Relaxed structures: Ca2SnBi4

One point defect at a time was put into Ca2SnBi4: Ca vacancy; Bi vacancy. The perfect cell has 28 atoms. Its lattice was held, and the atoms relaxed.

Ca2SnBi4 (I4/mmm), relaxed in r2SCAN:
{"group": "I4/mmm", "cell": {"a": 6.854, "c": 9.603}, "sites": [["Bi", "8f", 0.25, 0.25, 0.25], ["Ca", "4c", 0, 0.5, 0], ["Sn", "2a", 0, 0, 0]]}

Ca2SnBi4 (I4/mmm), relaxed in PBEsol:
{"group": "I4/mmm", "cell": {"a": 6.775, "c": 9.517}, "sites": [["Bi", "8f", 0.25, 0.25, 0.25], ["Ca", "4c", 0, 0.5, 0], ["Sn", "2a", 0, 0, 0]]}

A neutral Ca vacancy in Ca2SnBi4 (I4/mmm), 28-atom cell, relaxed in r2SCAN:
{"group": "Fmmm", "cell": {"a": 13.709, "b": 13.709, "c": 19.207}, "sites": [["Bi", "32p", 0.1204, 0.1242, 0.3777], ["Bi", "32p", 0.1257, 0.1246, 0.1249], ["Ca", "4a", 0, 0, 0], ["Ca", "8e", 0.25, 0.25, 0], ["Ca", "8f", 0.25, 0.25, 0.25], ["Ca", "8i", 0, 0, 0.2494], ["Sn", "8c", 0, 0.25, 0.25], ["Sn", "8g", 0.229, 0, 0.5]]}

A neutral Ca vacancy in Ca2SnBi4 (I4/mmm), 28-atom cell, relaxed in PBEsol:
{"group": "Fmmm", "cell": {"a": 13.549, "b": 13.549, "c": 19.034}, "sites": [["Bi", "32p", 0.1211, 0.1242, 0.3777], ["Bi", "32p", 0.1262, 0.1247, 0.1248], ["Ca", "4a", 0, 0, 0], ["Ca", "8e", 0.25, 0.25, 0], ["Ca", "8f", 0.25, 0.25, 0.25], ["Ca", "8i", 0, 0, 0.2495], ["Sn", "8c", 0, 0.25, 0.25], ["Sn", "8g", 0.2349, 0, 0.5]]}

A neutral Bi vacancy in Ca2SnBi4 (I4/mmm), 28-atom cell, relaxed in r2SCAN:
{"group": "C2/m", "cell": {"a": 21.514, "b": 9.693, "c": 9.693, "beta": 116.78}, "sites": [["Bi", "2b", 0, 0.5, 0], ["Bi", "2c", 0, 0, 0.5], ["Bi", "2d", 0, 0.5, 0.5], ["Bi", "4e", 0.25, 0.25, 0], ["Bi", "4f", 0.25, 0.25, 0.5], ["Bi", "4i", 0.2447, 0, 0.2424], ["Bi", "4i", 0.2477, 0, 0.7481], ["Bi", "8j", 0.0013, 0.245, 0.7525], ["Ca", "8j", 0.1237, 0.2568, 0.1291], ["Ca", "8j", 0.125, 0.2527, 0.6235], ["Sn", "4i", 0.1207, 0, 0.3697], ["Sn", "4i", 0.1283, 0.5, 0.8797]]}

A neutral Bi vacancy in Ca2SnBi4 (I4/mmm), 28-atom cell, relaxed in PBEsol:
{"group": "C2/m", "cell": {"a": 21.309, "b": 9.581, "c": 9.581, "beta": 116.72}, "sites": [["Bi", "2b", 0, 0.5, 0], ["Bi", "2c", 0, 0, 0.5], ["Bi", "2d", 0, 0.5, 0.5], ["Bi", "4e", 0.25, 0.25, 0], ["Bi", "4f", 0.25, 0.25, 0.5], ["Bi", "4i", 0.2461, 0, 0.2441], ["Bi", "4i", 0.2483, 0, 0.7486], ["Bi", "8j", 0.0011, 0.2453, 0.7526], ["Ca", "8j", 0.1237, 0.2542, 0.1279], ["Ca", "8j", 0.1248, 0.2525, 0.6236], ["Sn", "4i", 0.1222, 0, 0.3716], ["Sn", "4i", 0.1267, 0.5, 0.8781]]}
